Relaxed structures: NpB6

One point defect at a time was put into NpB6: B vacancy (site 1 of 2); B vacancy (site 2 of 2); Np vacancy. The perfect cell has 28 atoms. In each cell the atoms and the lattice relaxed.

NpB6 (P4/mmm), spin-polarized, relaxed in BLYP:
{"group": "P4/mmm", "cell": {"a": 4.13, "c": 4.132}, "sites": [["B", "2h", 0.5, 0.5, 0.1987], ["B", "4o", 0.1983, 0.5, 0.5], ["Np", "1a", 0, 0, 0]]}

A neutral B vacancy (site 1 of 2) in NpB6 (P4/mmm), 28-atom cell, spin-polarized, relaxed in PBEsol:
{"group": "Fmm2", "cell": {"a": 8.146, "b": 16.19, "c": 7.626}, "sites": [["B", "4a", 0, 0, 0.129], ["B", "4a", 0, 0, 0.5165], ["B", "4a", 0, 0, 0.7408], ["B", "8c", 0, 0.0742, 0.9135], ["B", "8c", 0, 0.0742, 0.344], ["B", "8c", 0, 0.1735, 0.8932], ["B", "8c", 0, 0.1735, 0.3641], ["B", "8c", 0, 0.2425, 0.5285], ["B", "8c", 0, 0.2425, 0.7288], ["B", "8d", 0.1531, 0, 0.3557], ["B", "8d", 0.1532, 0, 0.9015], ["B", "16e", 0.152, 0.25, 0.3786], ["Np", "16e", 0.2417, 0.1234, 0.6286]]}

A neutral B vacancy (site 2 of 2) in NpB6 (P4/mmm), 28-atom cell, spin-polarized, relaxed in PBEsol:
{"group": "I4mm", "cell": {"a": 5.736, "c": 15.196}, "sites": [["B", "2a", 0, 0, 0.1827], ["B", "2a", 0, 0, 0.2885], ["B", "2a", 0, 0, 0.447], ["B", "2a", 0, 0, 0.5493], ["B", "2a", 0, 0, 0.7078], ["B", "2a", 0, 0, 0.8136], ["B", "2a", 0, 0, 0.9982], ["B", "8c", 0.1512, 0.1512, 0.105], ["B", "8c", 0.1512, 0.1512, 0.8913], ["B", "8c", 0.153, 0.153, 0.3712], ["B", "8c", 0.153, 0.153, 0.6252], ["Np", "4b", 0, 0.5, 0.2482], ["Np", "4b", 0, 0.5, 0.4981]]}

A neutral Np vacancy in NpB6 (P4/mmm), 28-atom cell, spin-polarized, relaxed in PBEsol:
{"group": "I4/mmm", "cell": {"a": 5.75, "c": 16.283}, "sites": [["B", "8g", 0, 0.5, 0.05], ["B", "8g", 0, 0.5, 0.2005], ["B", "32o", 0.1501, 0.3486, 0.1254], ["Np", "2b", 0, 0, 0.5], ["Np", "4e", 0, 0, 0.2503]]}

A neutral Np vacancy in NpB6 (P4/mmm), 28-atom cell, spin-polarized, relaxed in BLYP:
{"group": "I4/mmm", "cell": {"a": 5.854, "c": 16.568}, "sites": [["B", "8g", 0, 0.5, 0.0501], ["B", "8g", 0, 0.5, 0.2002], ["B", "32o", 0.149, 0.3487, 0.1249], ["Np", "2b", 0, 0, 0.5], ["Np", "4e", 0, 0, 0.2481]]}
